Relaxed structures: Ga2Te3

Films of Ga2Te3 with (010) faces were cut to different thicknesses. Each has the bulk's composition, and bare surfaces. The in-plane lattice was held at the bulk's, and all atoms relaxed.

Ga2Te3 (Cc), relaxed in LDA (GPAW):
{"group": "Cc", "cell": {"a": 12.299, "b": 7.088, "c": 7.828, "beta": 120.36}, "sites": [["Ga", "4a", 0.2957, 0.4372, 0.8749], ["Ga", "4a", 0.4585, 0.0892, 0.3721], ["Te", "4a", 0.0139, 0.0864, 0.0309], ["Te", "4a", 0.1583, 0.3753, 0.4882], ["Te", "4a", 0.3126, 0.0801, 0.9849]]}

The (010) surface of Ga2Te3 (Cc), 14.2 Å film, relaxed in LDA (GPAW):
40
Lattice="10.7329 -0.004 0 -1.1739 7.7393 0 0 0 25.4274" pbc="T T F"
Te 8.419 2.831 6.584
Te 1.056 5.253 6.687
Te 5.258 0.781 6.937
Ga 2.406 3.195 7.424
Te 1.719 0.836 7.733
Te 4.771 4.164 7.824
Ga 3.225 6.397 7.845
Ga 9.485 4.687 8.001
Te 7.727 6.643 7.986
Ga 9.964 1.46 8.09
Te 6.753 1.245 10.059
Te 10.175 3.346 10.173
Ga 4.268 4.391 10.415
Te 2.39 6.22 10.399
Ga 7.347 7.035 10.531
Te 2.956 2.329 11.364
Ga 7.966 3.031 11.531
Te -1.065 7.61 11.453
Ga 4.793 0.461 11.595
Te 6.293 5.064 11.93
Te 0.927 5.066 13.498
Ga 10.159 0.459 13.832
Ga 2.6 3.033 13.897
Te 4.302 7.608 13.974
Te 8.323 2.327 14.064
Ga 1.98 7.037 14.896
Ga 9.635 4.389 15.013
Te 7.756 6.218 15.029
Te 4.809 3.348 15.254
Te 1.387 1.247 15.369
Ga 4.597 1.462 17.338
Ga 4.119 4.689 17.426
Te 2.36 6.645 17.441
Te -0.595 4.166 17.604
Ga 8.592 6.395 17.583
Te 7.086 0.834 17.694
Ga 7.772 3.193 18.003
Te -0.109 0.783 18.491
Te 6.422 5.251 18.74
Te 3.053 2.833 18.844
